Relaxed structures: MgZnO2

A uniaxial stress strained MgZnO2 along [11-20]. Positive strain is tensile. Indices refer to the conventional cell of the ordered crystal (P-3m1). On the cubic axes of the simpler crystal in which Mg and Zn aren't told apart, [11-20] is of the type <110>. The atoms and the rest of the lattice relaxed, so that the only stress is the imposed one.

MgZnO2 (P-3m1), relaxed in optB86b-vdW+U (VASP):
{"group": "P-3m1", "cell": {"a": 2.964, "c": 14.463}, "sites": [["Mg", "1b", 0, 0, 0.5], ["Mg", "2d", "1/3", "2/3", 0.6689], ["O", "2c", 0, 0, 0.2481], ["O", "2d", "1/3", "2/3", 0.4156], ["O", "2d", "1/3", "2/3", 0.9175], ["Zn", "1a", 0, 0, 0], ["Zn", "2d", "1/3", "2/3", 0.1649]]}

MgZnO2 (P-3m1), relaxed in r2SCAN+D3(BJ)-ATM (our DFT code):
{"group": "P-3m1", "cell": {"a": 2.988, "c": 14.639}, "sites": [["Mg", "1b", 0, 0, 0.5], ["Mg", "2d", "1/3", "2/3", 0.6649], ["O", "2c", 0, 0, 0.2544], ["O", "2d", "1/3", "2/3", 0.4176], ["O", "2d", "1/3", "2/3", 0.9155], ["Zn", "1a", 0, 0, 0], ["Zn", "2d", "1/3", "2/3", 0.1689]]}

MgZnO2 (P-3m1), -2.4% uniaxial strain along [11-20], relaxed in r2SCAN (our DFT code):
{"group": "C2/m", "cell": {"a": 5.227, "b": 2.924, "c": 14.753, "beta": 90.45}, "sites": [["Mg", "2c", 0, 0, 0.5], ["Mg", "4i", 0.1665, 0.5, 0.3353], ["O", "4i", 0.0021, 0, 0.7453], ["O", "4i", 0.1669, 0.5, 0.5823], ["O", "4i", 0.167, 0.5, 0.0846], ["Zn", "2a", 0, 0, 0], ["Zn", "4i", 0.1658, 0.5, 0.8309]]}

MgZnO2 (P-3m1), -2.4% uniaxial strain along [11-20], relaxed in PBEsol (our DFT code):
{"group": "C2/m", "cell": {"a": 5.233, "b": 2.928, "c": 14.759, "beta": 90.42}, "sites": [["Mg", "2c", 0, 0, 0.5], ["Mg", "4i", 0.1666, 0.5, 0.3349], ["O", "4i", 0.002, 0, 0.7457], ["O", "4i", 0.1669, 0.5, 0.5825], ["O", "4i", 0.1672, 0.5, 0.0845], ["Zn", "2a", 0, 0, 0], ["Zn", "4i", 0.1657, 0.5, 0.8311]]}

MgZnO2 (P-3m1), -2.4% uniaxial strain along [11-20], relaxed in r2SCAN+D3(BJ)-ATM (our DFT code):
{"group": "C2/m", "cell": {"a": 5.212, "b": 2.916, "c": 14.717, "beta": 90.4}, "sites": [["Mg", "2c", 0, 0, 0.5], ["Mg", "4i", 0.1666, 0.5, 0.3354], ["O", "4i", 0.0018, 0, 0.7451], ["O", "4i", 0.1669, 0.5, 0.5822], ["O", "4i", 0.167, 0.5, 0.0847], ["Zn", "2a", 0, 0, 0], ["Zn", "4i", 0.1658, 0.5, 0.8308]]}

MgZnO2 (P-3m1), -1.2% uniaxial strain along [11-20], relaxed in r2SCAN (our DFT code):
{"group": "C2/m", "cell": {"a": 5.208, "b": 2.96, "c": 14.714, "beta": 90.24}, "sites": [["Mg", "2c", 0, 0, 0.5], ["Mg", "4i", 0.1665, 0.5, 0.3351], ["O", "4i", 0.0011, 0, 0.7455], ["O", "4i", 0.1668, 0.5, 0.0845], ["O", "4i", 0.1668, 0.5, 0.5824], ["Zn", "2a", 0, 0, 0], ["Zn", "4i", 0.1663, 0.5, 0.831]]}

MgZnO2 (P-3m1), -1.2% uniaxial strain along [11-20], relaxed in PBEsol (our DFT code):
{"group": "C2/m", "cell": {"a": 5.214, "b": 2.964, "c": 14.717, "beta": 90.22}, "sites": [["Mg", "2c", 0, 0, 0.5], ["Mg", "4i", 0.1666, 0.5, 0.3347], ["O", "4i", 0.0011, 0, 0.746], ["O", "4i", 0.1668, 0.5, 0.5826], ["O", "4i", 0.1669, 0.5, 0.0844], ["Zn", "2a", 0, 0, 0], ["Zn", "4i", 0.1662, 0.5, 0.8313]]}

MgZnO2 (P-3m1), -1.2% uniaxial strain along [11-20], relaxed in r2SCAN+D3(BJ)-ATM (our DFT code):
{"group": "C2/m", "cell": {"a": 5.194, "b": 2.952, "c": 14.677, "beta": 90.21}, "sites": [["Mg", "2c", 0, 0, 0.5], ["Mg", "4i", 0.1666, 0.5, 0.3352], ["O", "4i", 0.0009, 0, 0.7454], ["O", "4i", 0.1668, 0.5, 0.5823], ["O", "4i", 0.1668, 0.5, 0.0846], ["Zn", "2a", 0, 0, 0], ["Zn", "4i", 0.1663, 0.5, 0.8309]]}

MgZnO2 (P-3m1), +1.2% uniaxial strain along [11-20], relaxed in r2SCAN (our DFT code):
{"group": "C2/m", "cell": {"a": 5.171, "b": 3.032, "c": 14.644, "beta": 90.26}, "sites": [["Mg", "2c", 0, 0, 0.5], ["Mg", "4i", 0.167, 0.5, 0.6652], ["O", "4i", 0.0013, 0, 0.746], ["O", "4i", 0.1664, 0.5, 0.4175], ["O", "4i", 0.1665, 0.5, 0.9156], ["Zn", "2a", 0, 0, 0], ["Zn", "4i", 0.1669, 0.5, 0.1686]]}

MgZnO2 (P-3m1), +1.2% uniaxial strain along [11-20], relaxed in PBEsol (our DFT code):
{"group": "C2/m", "cell": {"a": 5.177, "b": 3.036, "c": 14.642, "beta": 90.24}, "sites": [["Mg", "2c", 0, 0, 0.5], ["Mg", "4i", 0.1669, 0.5, 0.6656], ["O", "4i", 0.0013, 0, 0.7465], ["O", "4i", 0.1664, 0.5, 0.9158], ["O", "4i", 0.1665, 0.5, 0.4172], ["Zn", "2a", 0, 0, 0], ["Zn", "4i", 0.167, 0.5, 0.1684]]}

MgZnO2 (P-3m1), +1.2% uniaxial strain along [11-20], relaxed in r2SCAN+D3(BJ)-ATM (our DFT code):
{"group": "C2/m", "cell": {"a": 5.157, "b": 3.024, "c": 14.605, "beta": 90.23}, "sites": [["Mg", "2c", 0, 0, 0.5], ["Mg", "4i", 0.1669, 0.5, 0.6651], ["O", "4i", 0.0011, 0, 0.7458], ["O", "4i", 0.1665, 0.5, 0.4175], ["O", "4i", 0.1665, 0.5, 0.9156], ["Zn", "2a", 0, 0, 0], ["Zn", "4i", 0.1669, 0.5, 0.1688]]}

MgZnO2 (P-3m1), +2.4% uniaxial strain along [11-20], relaxed in r2SCAN (our DFT code):
{"group": "C2/m", "cell": {"a": 5.153, "b": 3.068, "c": 14.613, "beta": 90.55}, "sites": [["Mg", "2c", 0, 0, 0.5], ["Mg", "4i", 0.1674, 0.5, 0.6654], ["O", "4i", 0.0028, 0, 0.7461], ["O", "4i", 0.1661, 0.5, 0.4174], ["O", "4i", 0.1664, 0.5, 0.9157], ["Zn", "2a", 0, 0, 0], ["Zn", "4i", 0.1669, 0.5, 0.1685]]}

MgZnO2 (P-3m1), +2.4% uniaxial strain along [11-20], relaxed in PBEsol (our DFT code):
{"group": "C2/m", "cell": {"a": 5.158, "b": 3.072, "c": 14.608, "beta": 90.51}, "sites": [["Mg", "2c", 0, 0, 0.5], ["Mg", "4i", 0.1673, 0.5, 0.6658], ["O", "4i", 0.0027, 0, 0.7467], ["O", "4i", 0.1662, 0.5, 0.4172], ["O", "4i", 0.1662, 0.5, 0.9159], ["Zn", "2a", 0, 0, 0], ["Zn", "4i", 0.1671, 0.5, 0.1682]]}

MgZnO2 (P-3m1), +2.4% uniaxial strain along [11-20], relaxed in optB86b-vdW+U (VASP):
{"group": "C2/m", "cell": {"a": 5.097, "b": 3.035, "c": 14.408, "beta": 90.57}, "sites": [["Mg", "2c", 0, 0, 0.5], ["Mg", "4i", 0.1691, 0.5, 0.6691], ["O", "4i", 0.005, 0, 0.7522], ["O", "4i", 0.1653, 0.5, 0.4155], ["O", "4i", 0.1675, 0.5, 0.9176], ["Zn", "2a", 0, 0, 0], ["Zn", "4i", 0.1651, 0.5, 0.1647]]}

MgZnO2 (P-3m1), +2.4% uniaxial strain along [11-20], relaxed in r2SCAN+D3(BJ)-ATM (our DFT code):
{"group": "C2/m", "cell": {"a": 5.14, "b": 3.06, "c": 14.572, "beta": 90.49}, "sites": [["Mg", "2c", 0, 0, 0.5], ["Mg", "4i", 0.1672, 0.5, 0.6653], ["O", "4i", 0.0024, 0, 0.746], ["O", "4i", 0.1662, 0.5, 0.4174], ["O", "4i", 0.1664, 0.5, 0.9157], ["Zn", "2a", 0, 0, 0], ["Zn", "4i", 0.167, 0.5, 0.1686]]}

MgZnO2 (P-3m1), +2.4% uniaxial strain along [11-20], other dimensions held, relaxed in r2SCAN (our DFT code):
{"group": "C2/m", "cell": {"a": 5.19, "b": 3.068, "c": 14.677, "beta": 90.0}, "sites": [["Mg", "2c", 0, 0, 0.5], ["Mg", "4i", 0.1661, 0.5, 0.3345], ["O", "4i", 0.0004, 0, 0.2537], ["O", "4i", 0.1661, 0.5, 0.0842], ["O", "4i", 0.1668, 0.5, 0.5827], ["Zn", "2a", 0, 0, 0], ["Zn", "4i", 0.1678, 0.5, 0.8316]]}

MgZnO2 (P-3m1), +2.4% uniaxial strain along [11-20], other dimensions held, relaxed in PBEsol (our DFT code):
{"group": "C2/m", "cell": {"a": 5.195, "b": 3.072, "c": 14.678, "beta": 90.0}, "sites": [["Mg", "2c", 0, 0, 0.5], ["Mg", "4i", 0.1661, 0.5, 0.3341], ["O", "4i", 0.0004, 0, 0.2531], ["O", "4i", 0.166, 0.5, 0.0841], ["O", "4i", 0.1668, 0.5, 0.5829], ["Zn", "2a", 0, 0, 0], ["Zn", "4i", 0.1679, 0.5, 0.8319]]}

MgZnO2 (P-3m1), +2.4% uniaxial strain along [11-20], other dimensions held, relaxed in r2SCAN+D3(BJ)-ATM (our DFT code):
{"group": "C2/m", "cell": {"a": 5.175, "b": 3.06, "c": 14.639, "beta": 90.0}, "sites": [["Mg", "2c", 0, 0, 0.5], ["Mg", "4i", 0.1661, 0.5, 0.3347], ["O", "4i", 0.0003, 0, 0.2538], ["O", "4i", 0.1661, 0.5, 0.0843], ["O", "4i", 0.1668, 0.5, 0.5826], ["Zn", "2a", 0, 0, 0], ["Zn", "4i", 0.1677, 0.5, 0.8315]]}
